Crystal record: NaSrVO4 (Pnma)

The starting structure is that of KSrPO4 (Pnma), with P replaced by V, and K replaced by Na.

VASP relaxed the atoms and the lattice in PBE+U, with PBE PAW potentials (O, Na_pv, V_pv, Sr_sv), a 520 eV cutoff, Gaussian smearing of 0.05 eV, U = 3.25 eV on V d and 3×4×2 k-points along the computed cell's own vectors. r2SCAN was run once at that geometry, with no U, from the same starting spins. The spins are collinear and spin–orbit coupling is left out, so no moment has an orbital part. An atom's moment is the part within a sphere round it, so the atoms' moments needn't add up to the cell's.

Computing times, on virtual CPUs of a shared server
Method | k-points | Work | Runs | Total CPU time
PBE+U (VASP) | 3×4×2 | 1 cell of 28 atoms, relaxed | 4 | 3.3 h
r2SCAN (VASP) | 3×4×2 | 1 cell of 28 atoms, fixed geometry | 1 | 83 min
A total includes any relaxation, mostly from another method's geometry, and further runs for band edges, spin states, other properties or references, whose cells and meshes can differ.

A machine-learned potential finds that the relaxed structure, once disturbed, distorts and gains about 15 meV per atom or more. The PBE+U formation energy is against the pure elements, each relaxed by the same method but with no U on V. It includes the fitted corrections of Wang et al. (2021) that the Materials Project uses: −0.687 eV for each O and −1.700 eV for each V. In a test on known compounds, such values lay typically 0.05 eV per atom from measured enthalpies, and over 0.18 in one case of ten. It doesn't show whether the crystal is stable against other compounds.

The crystal is orthorhombic (Pnma). Its 28-atom cell in fractional coordinates:
a, b, c = 7.182, 5.884, 10.292 Å; α, β, γ = 90°, 90°, 90°
O 0.9815 0.25 0.9454
O 0.0185 0.75 0.0546
O 0.4815 0.25 0.5546
O 0.5185 0.75 0.4454
O 0.2235 0.9968 0.329
O 0.7765 0.4968 0.671
O 0.7235 0.5032 0.171
O 0.2765 0.0032 0.829
O 0.7765 0.0032 0.671
O 0.2235 0.5032 0.329
O 0.2765 0.4968 0.829
O 0.7235 0.9968 0.171
O 0.6655 0.75 0.9366
O 0.3345 0.25 0.0634
O 0.1655 0.75 0.5634
O 0.8345 0.25 0.4366
Na 0.1605 0.25 0.5288
Na 0.3395 0.75 0.0288
Na 0.8395 0.75 0.4712
Na 0.6605 0.25 0.9712
V 0.7173 0.25 0.5863
V 0.2827 0.75 0.4137
V 0.2173 0.25 0.9137
V 0.7827 0.75 0.0863
Sr 0.9877 0.75 0.8003
Sr 0.4877 0.75 0.6997
Sr 0.5123 0.25 0.3003
Sr 0.0123 0.25 0.1997

Spin moments in μB, in the same order of atoms:
PBE+U: 0.00 0.00 0.00 0.00 0.00 0.00 0.00 0.00 0.00 0.00 0.00 0.00 0.00 0.00 0.00 0.00 0.00 0.00 0.00 0.00 0.00 0.00 0.00 0.00 0.00 0.00 0.00 0.00
r2SCAN: 0.00 0.00 0.00 0.00 0.00 0.00 0.00 0.00 0.00 0.00 0.00 0.00 0.00 0.00 0.00 0.00 0.00 0.00 0.00 0.00 0.00 0.00 0.00 0.00 0.00 0.00 0.00 0.00

Property | Method and value
Net spin moment of the 28-atom cell | PBE+U gives 0.00 μB, r2SCAN gives 0.00 μB
Formation energy | PBE+U gives −2.750 eV/atom
Volume | PBE+U gives 15.53 Å³ per atom

In PBE+U the state given has no atom with a moment of 0.1 μB or more, and a gap at the computed k-points. Its spins started with sizes of 3 μB on V. The crystal was first relaxed from a start with parallel spins, and two other patterns of signs were then tried at that geometry. Both ended with much the same moments as the first. An order that wasn't tried may lie lower. The relaxation kept the symmetry of the atoms and their starting spins. Any distortions of under 0.02 Å were then averaged out.